Relaxed structures: In4AlN3As2

In In4AlN3As2, every Al atom was replaced by B or Ga. Each began in the structure of In4AlN3As2, and the atoms and the lattice relaxed within its symmetry.

In4AlN3As2 (R3m), unstable to distortion according to a learned potential, relaxed in LAK (VASP):
{"group": "R3m", "cell": {"a": 3.773, "c": 47.966}, "sites": [["Al", "3a", 0, 0, 0.993], ["As", "3a", 0, 0, 0.1586], ["As", "3a", 0, 0, 0.7433], ["In", "3a", 0, 0, 0.2148], ["In", "3a", 0, 0, 0.3824], ["In", "3a", 0, 0, 0.6074], ["In", "3a", 0, 0, 0.7978], ["N", "3a", 0, 0, 0.3368], ["N", "3a", 0, 0, 0.5616], ["N", "3a", 0, 0, 0.9544]]}

In4GaN3As2 (R3m), unstable to distortion according to a learned potential, relaxed in LAK (VASP):
{"group": "R3m", "cell": {"a": 3.809, "c": 48.008}, "sites": [["As", "3a", 0, 0, 0.1585], ["As", "3a", 0, 0, 0.744], ["Ga", "3a", 0, 0, 0.9934], ["In", "3a", 0, 0, 0.2143], ["In", "3a", 0, 0, 0.3834], ["In", "3a", 0, 0, 0.6064], ["In", "3a", 0, 0, 0.7984], ["N", "3a", 0, 0, 0.3381], ["N", "3a", 0, 0, 0.5607], ["N", "3a", 0, 0, 0.9529]]}
